Relaxed structures: BiAsO4

In BiAsO4, every As atom was replaced by P or Sb. Each began in the structure of BiAsO4, and the atoms and the lattice relaxed within its symmetry.

BiAsO4 (P21/c), relaxed in PBEsol (GPAW):
{"group": "P2_1/c", "cell": {"a": 6.754, "b": 7.178, "c": 8.302, "beta": 126.65}, "sites": [["As", "4e", 0.3115, 0.6625, 0.2003], ["Bi", "4e", 0.1982, 0.1364, 0.2809], ["O", "4e", 0.1263, 0.6431, 0.6085], ["O", "4e", 0.1602, 0.0018, 0.7365], ["O", "4e", 0.3614, 0.6041, 0.0234], ["O", "4e", 0.3851, 0.2075, 0.1081]]}

BiAsO4 (P21/c), relaxed in PBE+D4 (CP2K):
{"group": "P2_1/c", "cell": {"a": 6.809, "b": 7.216, "c": 8.395, "beta": 126.64}, "sites": [["As", "4e", 0.3112, 0.6618, 0.2005], ["Bi", "4e", 0.1977, 0.1403, 0.2804], ["O", "4e", 0.1205, 0.647, 0.6082], ["O", "4e", 0.162, 0.0029, 0.7377], ["O", "4e", 0.3602, 0.6073, 0.0233], ["O", "4e", 0.3863, 0.2069, 0.1091]]}

BiPO4 (P21/c), relaxed in PBEsol (GPAW):
{"group": "P2_1/c", "cell": {"a": 6.477, "b": 6.969, "c": 8.157, "beta": 126.39}, "sites": [["Bi", "4e", 0.1968, 0.144, 0.2841], ["O", "4e", 0.1366, 0.6567, 0.6204], ["O", "4e", 0.179, 0.5055, 0.24], ["O", "4e", 0.354, 0.6017, 0.0351], ["O", "4e", 0.4049, 0.205, 0.1149], ["P", "4e", 0.3136, 0.6624, 0.2009]]}

BiPO4 (P21/c), relaxed in PBE+D4 (CP2K):
{"group": "P2_1/c", "cell": {"a": 6.532, "b": 7.008, "c": 8.244, "beta": 126.63}, "sites": [["Bi", "4e", 0.1963, 0.1484, 0.2818], ["O", "4e", 0.1343, 0.6598, 0.62], ["O", "4e", 0.1806, 0.5062, 0.2406], ["O", "4e", 0.3511, 0.6032, 0.0356], ["O", "4e", 0.4075, 0.2039, 0.1163], ["P", "4e", 0.3128, 0.6616, 0.2005]]}

BiSbO4 (P21/c), relaxed in r2SCAN (VASP):
{"group": "P2_1/c", "cell": {"a": 5.757, "b": 8.62, "c": 7.699, "beta": 112.27}, "sites": [["Bi", "4e", 0.0306, 0.5058, 0.7613], ["O", "4e", 0.2069, 0.2492, 0.7837], ["O", "4e", 0.2283, 0.5768, 0.0979], ["O", "4e", 0.2528, 0.554, 0.5349], ["O", "4e", 0.3997, 0.6941, 0.8628], ["Sb", "4e", 0.4337, 0.7426, 0.6208]]}

BiSbO4 (P21/c), relaxed in PBE+D4 (CP2K):
{"group": "P2_1/c", "cell": {"a": 5.83, "b": 8.697, "c": 7.869, "beta": 113.45}, "sites": [["Bi", "4e", 0.0336, 0.506, 0.763], ["O", "4e", 0.2002, 0.249, 0.7763], ["O", "4e", 0.2313, 0.5723, 0.0978], ["O", "4e", 0.2559, 0.5476, 0.5413], ["O", "4e", 0.3927, 0.6892, 0.8647], ["Sb", "4e", 0.4341, 0.7413, 0.6254]]}

BiPO4 (P21/c), held on the lattice of BiAsO4, relaxed in PBEsol (GPAW):
{"group": "P2_1/c", "cell": {"a": 6.753, "b": 7.178, "c": 8.302, "beta": 126.65}, "sites": [["Bi", "4e", 0.2119, 0.1303, 0.2859], ["O", "4e", 0.1545, 0.6512, 0.6193], ["O", "4e", 0.1722, 0.5193, 0.2341], ["O", "4e", 0.3576, 0.5967, 0.0409], ["O", "4e", 0.4133, 0.2046, 0.116], ["P", "4e", 0.3132, 0.6647, 0.2016]]}

BiPO4 (P21/c), held on the lattice of BiAsO4, relaxed in PBE+D4 (CP2K):
{"group": "P2_1/c", "cell": {"a": 6.809, "b": 7.215, "c": 8.394, "beta": 126.66}, "sites": [["Bi", "4e", 0.2164, 0.1423, 0.2814], ["O", "4e", 0.1469, 0.6596, 0.6189], ["O", "4e", 0.1792, 0.5117, 0.2357], ["O", "4e", 0.3568, 0.5983, 0.0416], ["O", "4e", 0.4171, 0.2034, 0.1184], ["P", "4e", 0.3109, 0.6608, 0.2001]]}
